Relaxed structures: SrMg2Ti2O7

In SrMg2Ti2O7, every Ti atom was replaced by Si, Zr or Hf. Each began in the structure of SrMg2Ti2O7, and the atoms and the lattice relaxed within its symmetry.

SrMg2Si2O7 (Imm2), relaxed in PBEsol:
{"group": "Imm2", "cell": {"a": 3.656, "b": 14.221, "c": 5.037}, "sites": [["Mg", "4d", 0, 0.2608, 0.5004], ["O", "2b", 0, 0.5, 0.8802], ["O", "4d", 0, 0.1127, 0.4928], ["O", "4d", 0, 0.2818, 0.893], ["O", "4d", 0, 0.3912, 0.3588], ["Si", "4d", 0, 0.3927, 0.0308], ["Sr", "2a", 0, 0, 0.0301]]}

SrMg2Zr2O7 (Imm2), unstable to distortion according to a learned potential, relaxed in PBEsol:
{"group": "Imm2", "cell": {"a": 4.153, "b": 17.434, "c": 4.161}, "sites": [["Mg", "4d", 0, 0.2509, 0.5467], ["O", "2b", 0, 0.5, 0.0826], ["O", "4d", 0, 0.1182, 0.5519], ["O", "4d", 0, 0.2625, 0.0484], ["O", "4d", 0, 0.3792, 0.5461], ["Sr", "2a", 0, 0, 0.9978], ["Zr", "4d", 0, 0.3838, 0.0359]]}

SrMg2Hf2O7 (I4/mmm), unstable to distortion according to a learned potential, relaxed in PBEsol:
{"group": "I4/mmm", "cell": {"a": 4.13, "c": 17.397}, "sites": [["Hf", "4e", 0, 0, 0.384], ["Mg", "4d", 0, 0.5, 0.25], ["O", "2b", 0, 0, 0.5], ["O", "4e", 0, 0, 0.263], ["O", "8g", 0, 0.5, 0.119], ["Sr", "2a", 0, 0, 0]]}

SrMg2Zr2O7 (Imm2), held on the lattice of SrMg2Ti2O7, relaxed in r2SCAN:
{"group": "Imm2", "cell": {"a": 3.96, "b": 16.519, "c": 4.071}, "sites": [["Mg", "4d", 0, 0.2525, 0.4556], ["O", "2b", 0, 0.5, 0.9416], ["O", "4d", 0, 0.1235, 0.4462], ["O", "4d", 0, 0.2553, 0.9544], ["O", "4d", 0, 0.3825, 0.4565], ["Sr", "2a", 0, 0, 0.9701], ["Zr", "4d", 0, 0.3813, 0.9623]]}

SrMg2Zr2O7 (Imm2), held on the lattice of SrMg2Ti2O7, relaxed in PBEsol:
{"group": "Imm2", "cell": {"a": 3.951, "b": 16.482, "c": 4.067}, "sites": [["Mg", "4d", 0, 0.2526, 0.4563], ["O", "2b", 0, 0.5, 0.9242], ["O", "4d", 0, 0.1228, 0.435], ["O", "4d", 0, 0.2556, 0.9536], ["O", "4d", 0, 0.3829, 0.4585], ["Sr", "2a", 0, 0, 0.9887], ["Zr", "4d", 0, 0.3817, 0.971]]}
